Tetragonal Ti3Pt2NiGe3 from first principles

The starting structure is that of TiPtGe (F-43m), with 1/3 of the Pt replaced by Ni in one ordered arrangement.

Method
Structure relaxed by PBE in the program VASP. Relaxed separately: the machine-learned potential MACE-MPA-0.

Computing times, on virtual CPUs of a shared server
Method | k-points | One run
PBE (VASP) | 7×7×7 | 4.6 min on 1 CPU
r2SCAN (VASP) | 7×7×7 | 9.1 min on 2 CPUs
MACE-MPA-0 | n/a | under 1 s on 1 CPU
One run is the wall time to compute the 9-atom cell from scratch, at fixed geometry with those k-points, plus any analysis of its bands, orbitals and charges, which differs between methods.

The properties listed below are for a state with no moment on Ni. Spin-orbit coupling is left out of the properties listed below, though the crystal holds Pt.

Structure
The crystal is tetragonal, I-4m2 (No. 119), with a = 4.144 Å, c = 17.834 Å. Its sites are Ti 4e (0, 0, 0.3272), 2a (0, 0, 0); Ni 2d (1/2, 0, 1/4); Ge 2b (0, 0, 1/2), 4e (0, 0, 0.1723); Pt 4f (0, 1/2, 0.0860).

Properties
Band gap (eV): PBE gives 0.67
Formation energy (eV/atom): PBE gives −0.790, MACE-MPA-0 gives −0.766
Volume per atom (Å³): PBE gives 17.02, MACE-MPA-0 gives 17.16
Bulk modulus (GPa): PBE gives 148, MACE-MPA-0 gives 151
Harmonic-mean hole mass (m_e): PBE gives 0.74
Shear modulus (GPa): PBE gives 65, MACE-MPA-0 gives 54
Debye temperature from elasticity (K): PBE gives 351, MACE-MPA-0 gives 321
Highest TO phonon at Γ (cm⁻¹): PBE gives 284, MACE-MPA-0 gives 250

In PBE the gap is indirect; the valence edge is mainly Ti d.

Stability
At 0 K, PBE finds no imaginary vibration at the zone centre.